Orthorhombic Ho2NdNiAl11 from first principles

The starting structure is that of NdAl4 (Imm2), with the Nd on one of its sites replaced by Ho, and the Al on one of its sites replaced by Ni.

VASP relaxed the atoms and the lattice in PBE, with PBE PAW potentials (Al, Ni_pv, Nd_3, Ho_3), a 520 eV cutoff, Gaussian smearing of 0.1 eV and 7×7×7 k-points along the computed cell's own vectors. The spins are collinear and spin–orbit coupling is left out, so no moment has an orbital part. An atom's moment is the part within a sphere round it, so the atoms' moments needn't add up to the cell's.

Computing times, on virtual CPUs of a shared Intel Xeon server
Method | k-points | Work | Runs | Total CPU time
PBE (VASP) | 7×7×7 | 1 cell of 15 atoms, relaxed | 3 | 2 h
A total includes any relaxation, mostly from another method's geometry, and further runs for band edges, spin states, other properties or references, whose cells and meshes can differ.

The 4f electrons of Nd are frozen in the core, as in Nd³⁺, so no computed moment includes theirs. By Hund's rules the free ion has 3.27 μB, from spin and orbit together, and a crystal's field can lower that. The 4f electrons of Ho are frozen in the core, as in Ho³⁺, so no computed moment includes theirs. By Hund's rules the free ion has 10 μB, from spin and orbit together, and a crystal's field can lower that. The PBE formation energy is against the pure elements, each relaxed by the same method, and has no fitted corrections. In a test on known compounds, such values lay typically 0.05 eV per atom from measured enthalpies, and over 0.18 in one case of ten. It doesn't show whether the crystal is stable against other compounds.

The crystal is orthorhombic, Imm2 (No. 44), with a = 4.148 Å, b = 12.337 Å, c = 11.296 Å. These and the sites are of the conventional cell, and the computed one has 15 atoms.

Element | Site | Position | Spin moment in PBE, without the 4f electrons of Nd and Ho (μB)
Al | 2a | 0, 0, 0.3979 | 0.00
Al | 2a | 0, 0, 0.6161 | 0.00
Al | 2b | 1/2, 0, 0.2572 | 0.00
Al | 4d | 0, 0.1736, 0.2633 | 0.00
Al | 4d | 0, 0.3504, 0.3953 | 0.00
Al | 4d | 0, 0.3244, 0.6177 | 0.00
Al | 4d | 0, 0.1543, 0.7600 | 0.00
Ni | 2b | 0, 1/2, 0.2479 | 0.00
Nd | 2a | 0, 0, 0.0221 | 0.00
Ho | 4d | 0, 0.3335, 0.0031 | 0.00

Net spin moment of the 15-atom cell, without the 4f electrons of Nd and Ho: PBE gives 0.00 μB
Formation energy: PBE gives −0.331 eV/atom
Volume: PBE gives 19.27 Å³ per atom

In PBE the state given has no atom with a moment of 0.1 μB or more, and no gap or one of under 0.1 eV. Its spins started with sizes of 1.5 μB on Ni. The crystal was relaxed from a start with parallel spins. No antiparallel start was tried, and one might keep its moments. The relaxation kept the symmetry of the atoms and their starting spins. Any distortions of under 0.02 Å were then averaged out.